Relaxed structures: Cd2SSe

One point defect at a time was put into Cd2SSe: Se vacancy; S-on-Se antisite. The perfect cell has 28 atoms. Its lattice was held, and the atoms relaxed.

A neutral Se vacancy in Cd2SSe (R-3m), 28-atom cell, relaxed in PBEsol (Quantum ESPRESSO):
{"group": "R-3", "cell": {"a": 10.323, "c": 19.157}, "sites": [["Cd", "6c", 0, 0, 0.247], ["Cd", "18f", 0.046, 0.8096, 0.42], ["Cd", "18f", 0.0529, 0.7996, 0.9096], ["S", "3b", 0, 0, 0.5], ["S", "18f", 0.0503, 0.8181, 0.1622], ["Se", "18f", 0.051, 0.8063, 0.6665]]}

A neutral S-on-Se antisite in Cd2SSe (R-3m), 28-atom cell, relaxed in PBEsol (Quantum ESPRESSO):
{"group": "R-3", "cell": {"a": 10.323, "c": 19.157}, "sites": [["Cd", "6c", 0, 0, 0.2468], ["Cd", "18f", 0.0457, 0.8146, 0.9151], ["Cd", "18f", 0.0491, 0.8097, 0.4203], ["S", "3a", 0, 0, 0], ["S", "3b", 0, 0, 0.5], ["S", "18f", 0.0483, 0.8111, 0.1661], ["Se", "18f", 0.0499, 0.8103, 0.6666]]}
